Relaxed structures: Mg2Hf2Zr

In Mg2Hf2Zr, every Hf atom was replaced by Ti, V, Nb or Lu. Each began in the structure of Mg2Hf2Zr, and the atoms and the lattice relaxed within its symmetry.

Mg2Hf2Zr (I4/mmm), relaxed in vdW-DF3-opt1 (Quantum ESPRESSO):
{"group": "I4/mmm", "cell": {"a": 3.119, "c": 22.288}, "sites": [["Hf", "4e", 0, 0, 0.4015], ["Mg", "4e", 0, 0, 0.2003], ["Zr", "2a", 0, 0, 0]]}

Mg2Hf2Zr (I4/mmm), relaxed in r2SCAN+SOC (our DFT code):
{"group": "I4/mmm", "cell": {"a": 3.17, "c": 22.175}, "sites": [["Hf", "4e", 0, 0, 0.4003], ["Mg", "4e", 0, 0, 0.2013], ["Zr", "2a", 0, 0, 0]]}

Mg2Hf2Zr (I4/mmm), relaxed in HSE06 (our DFT code):
{"group": "I4/mmm", "cell": {"a": 3.179, "c": 22.382}, "sites": [["Hf", "4e", 0, 0, 0.4009], ["Mg", "4e", 0, 0, 0.2007], ["Zr", "2a", 0, 0, 0]]}

Mg2Ti2Zr (I4/mmm), relaxed in PBEsol (our DFT code):
{"group": "I4/mmm", "cell": {"a": 3.014, "c": 21.851}, "sites": [["Mg", "4e", 0, 0, 0.1964], ["Ti", "4e", 0, 0, 0.4041], ["Zr", "2a", 0, 0, 0]]}

Mg2Ti2Zr (I4/mmm), relaxed in HSE06 (our DFT code):
{"group": "I4/mmm", "cell": {"a": 3.065, "c": 21.73}, "sites": [["Mg", "4e", 0, 0, 0.1968], ["Ti", "4e", 0, 0, 0.4033], ["Zr", "2a", 0, 0, 0]]}

Mg2V2Zr (I4/mmm), not the ground state, unstable to distortion according to a learned potential, relaxed in PBEsol (our DFT code) (doubtful):
{"group": "I4/mmm", "cell": {"a": 2.765, "c": 23.173}, "sites": [["Mg", "4e", 0, 0, 0.1941], ["V", "4e", 0, 0, 0.4016], ["Zr", "2a", 0, 0, 0]]}

Mg2V2Zr (I4/mmm), not the ground state, unstable to distortion according to a learned potential, relaxed in HSE06 (our DFT code) (doubtful):
{"group": "I4/mmm", "cell": {"a": 2.784, "c": 23.339}, "sites": [["Mg", "4e", 0, 0, 0.194], ["V", "4e", 0, 0, 0.402], ["Zr", "2a", 0, 0, 0]]}

Mg2Nb2Zr (I4/mmm), unstable to distortion according to a learned potential, relaxed in PBEsol (our DFT code):
{"group": "I4/mmm", "cell": {"a": 2.853, "c": 24.06}, "sites": [["Mg", "4e", 0, 0, 0.1973], ["Nb", "4e", 0, 0, 0.3998], ["Zr", "2a", 0, 0, 0]]}

Mg2Nb2Zr (I4/mmm), unstable to distortion according to a learned potential, relaxed in vdW-DF3-opt1 (Quantum ESPRESSO):
{"group": "I4/mmm", "cell": {"a": 2.855, "c": 24.053}, "sites": [["Mg", "4e", 0, 0, 0.1976], ["Nb", "4e", 0, 0, 0.3994], ["Zr", "2a", 0, 0, 0]]}

Mg2Nb2Zr (I4/mmm), unstable to distortion according to a learned potential, relaxed in HSE06 (our DFT code):
{"group": "I4/mmm", "cell": {"a": 2.894, "c": 24.088}, "sites": [["Mg", "4e", 0, 0, 0.1973], ["Nb", "4e", 0, 0, 0.4007], ["Zr", "2a", 0, 0, 0]]}

Mg2Lu2Zr (I4/mmm), relaxed in PBEsol (our DFT code):
{"group": "I4/mmm", "cell": {"a": 3.306, "c": 22.332}, "sites": [["Lu", "4e", 0, 0, 0.4012], ["Mg", "4e", 0, 0, 0.2046], ["Zr", "2a", 0, 0, 0]]}

Mg2Lu2Zr (I4/mmm), relaxed in r2SCAN+SOC (our DFT code):
{"group": "I4/mmm", "cell": {"a": 3.354, "c": 22.338}, "sites": [["Lu", "4e", 0, 0, 0.3994], ["Mg", "4e", 0, 0, 0.2061], ["Zr", "2a", 0, 0, 0]]}

Mg2Lu2Zr (I4/mmm), relaxed in HSE06 (our DFT code):
{"group": "I4/mmm", "cell": {"a": 3.378, "c": 22.599}, "sites": [["Lu", "4e", 0, 0, 0.3997], ["Mg", "4e", 0, 0, 0.2061], ["Zr", "2a", 0, 0, 0]]}

Mg2Nb2Zr (I4/mmm), held on the lattice of Mg2Hf2Zr, relaxed in r2SCAN (our DFT code):
{"group": "I4/mmm", "cell": {"a": 3.166, "c": 22.273}, "sites": [["Mg", "4e", 0, 0, 0.1961], ["Nb", "4e", 0, 0, 0.4004], ["Zr", "2a", 0, 0, 0]]}

Mg2Nb2Zr (I4/mmm), held on the lattice of Mg2Hf2Zr, relaxed in PBEsol (our DFT code):
{"group": "I4/mmm", "cell": {"a": 3.122, "c": 22.328}, "sites": [["Mg", "4e", 0, 0, 0.1952], ["Nb", "4e", 0, 0, 0.4011], ["Zr", "2a", 0, 0, 0]]}

Mg2Nb2Zr (I4/mmm), held on the lattice of Mg2Hf2Zr, relaxed in HSE06 (our DFT code):
{"group": "I4/mmm", "cell": {"a": 3.179, "c": 22.383}, "sites": [["Mg", "4e", 0, 0, 0.1925], ["Nb", "4e", 0, 0, 0.4039], ["Zr", "2a", 0, 0, 0]]}
